Relaxed structures: Ta2W5MoN8

One point defect at a time was put into Ta2W5MoN8: N vacancy (site 3 of 8); W vacancy (site 2 of 5). The perfect cell has 32 atoms. Its lattice was held, and the atoms relaxed.

A neutral N vacancy (site 3 of 8) in Ta2W5MoN8 (P1), 32-atom cell, relaxed in r2SCAN:
31
Lattice="-0.0005 -5.7542 0.0001 6.2647 1.4391 -0.0149 2.3597 -1.4386 9.1549" pbc="T T T"
N 2.921 -4.329 0.386
N 2.941 -1.427 0.39
W 1.319 -2.871 0.605
W 1.308 -0.006 0.596
N 5.568 -4.303 1.495
N 5.587 -1.451 1.5
W 3.997 -2.872 1.734
W 3.976 -0.004 1.73
N 2.04 -5.76 2.65
N 2.084 -2.871 2.685
Mo 6.557 -2.885 2.857
Mo 6.616 0.009 2.855
N 4.616 -0.001 3.82
W 3.022 -4.31 3.966
W 3.028 -1.445 3.967
N 7.232 -2.872 4.918
N 7.295 -0.001 4.925
W 5.628 -4.304 5.094
W 5.625 -1.447 5.095
N 3.674 -4.319 6.074
N 3.676 -1.435 6.076
Ta 2.005 -5.753 6.288
Ta 2.008 -2.877 6.278
N 6.328 -4.311 7.266
N 6.318 -1.443 7.255
Ta 4.654 -5.753 7.442
Ta 4.659 -2.876 7.436
N 2.684 -5.756 8.41
N 2.684 -2.882 8.4
W 7.297 -5.767 8.592
W 7.297 -2.865 8.597

A neutral N vacancy (site 3 of 8) in Ta2W5MoN8 (P1), 32-atom cell, relaxed in PBEsol:
31
Lattice="-0.0006 -5.7308 0 6.2367 1.4334 -0.018 2.3444 -1.4325 9.109" pbc="T T T"
N 2.915 -4.31 0.385
N 2.928 -1.422 0.388
W 1.31 -2.86 0.605
W 1.3 -0.005 0.595
N 5.547 -4.284 1.495
N 5.563 -1.446 1.498
W 3.971 -2.862 1.72
W 3.956 -0.001 1.718
N 2.02 -5.736 2.641
N 2.067 -2.86 2.672
Mo 6.545 -2.87 2.831
Mo 6.582 0.006 2.836
N 4.598 0.001 3.801
W 3 -4.295 3.946
W 3.006 -1.435 3.946
N 7.194 -2.86 4.886
N 7.256 0.001 4.894
W 5.605 -4.291 5.071
W 5.601 -1.436 5.072
N 3.657 -4.301 6.036
N 3.659 -1.429 6.039
Ta 1.996 -2.865 6.246
Ta 1.995 -5.729 6.255
N 6.295 -4.294 7.222
N 6.287 -1.435 7.214
Ta 4.63 -5.729 7.401
Ta 4.635 -2.864 7.395
N 2.664 -5.732 8.368
N 2.665 -2.87 8.358
W 7.261 -5.74 8.547
W 7.26 -2.857 8.553

A neutral W vacancy (site 2 of 5) in Ta2W5MoN8 (P1), 32-atom cell, relaxed in r2SCAN:
31
Lattice="-0.0005 -5.7542 0.0001 6.2647 1.4391 -0.0149 2.3597 -1.4386 9.1549" pbc="T T T"
N 2.952 -4.316 0.403
N 2.931 -1.442 0.397
W 1.314 -2.867 0.625
W 1.291 -0.014 0.605
N 5.545 -4.334 1.473
N 5.607 -1.451 1.504
W 4.009 -2.898 1.73
W 3.963 0.015 1.717
N 1.98 -5.762 2.625
N 2.004 -2.86 2.661
Mo 6.642 -0.023 2.826
Mo 6.73 -2.852 2.889
N 4.694 -2.854 3.801
N 4.72 -0.013 3.796
W 2.994 -1.439 3.96
N 7.177 -2.874 4.942
N 7.309 0.003 4.937
W 5.564 -4.3 5.069
W 5.64 -1.438 5.095
N 3.644 -1.434 6.069
Ta 2.001 -5.74 6.249
N 3.717 -4.309 6.152
Ta 2.02 -2.889 6.246
N 6.304 -1.438 7.245
N 6.311 -4.313 7.261
Ta 4.646 -5.743 7.444
Ta 4.645 -2.88 7.451
N 2.677 -5.753 8.417
N 2.68 -2.884 8.417
W 7.292 -5.764 8.57
W 7.277 -2.877 8.634

A neutral W vacancy (site 2 of 5) in Ta2W5MoN8 (P1), 32-atom cell, relaxed in PBEsol:
31
Lattice="-0.0006 -5.7308 0 6.2367 1.4334 -0.018 2.3444 -1.4325 9.109" pbc="T T T"
N 2.94 -4.298 0.404
N 2.916 -1.437 0.394
W 1.311 -2.858 0.617
W 1.289 -0.012 0.601
N 5.535 -4.312 1.476
N 5.59 -1.444 1.503
W 3.988 -2.883 1.725
W 3.947 0.015 1.714
N 1.975 -5.734 2.619
N 1.992 -2.855 2.652
Mo 6.608 -0.017 2.81
Mo 6.688 -2.848 2.867
N 4.659 -2.847 3.779
N 4.688 -0.009 3.773
W 2.977 -1.434 3.931
N 7.145 -2.863 4.909
N 7.275 0.003 4.901
W 5.536 -4.285 5.044
W 5.612 -1.432 5.067
N 3.624 -1.428 6.029
N 3.692 -4.292 6.111
Ta 1.989 -5.714 6.217
Ta 2.007 -2.88 6.216
N 6.28 -4.295 7.22
N 6.274 -1.432 7.204
Ta 4.622 -5.721 7.404
Ta 4.621 -2.868 7.409
N 2.66 -5.73 8.373
N 2.661 -2.871 8.373
W 7.256 -5.737 8.527
W 7.242 -2.865 8.589
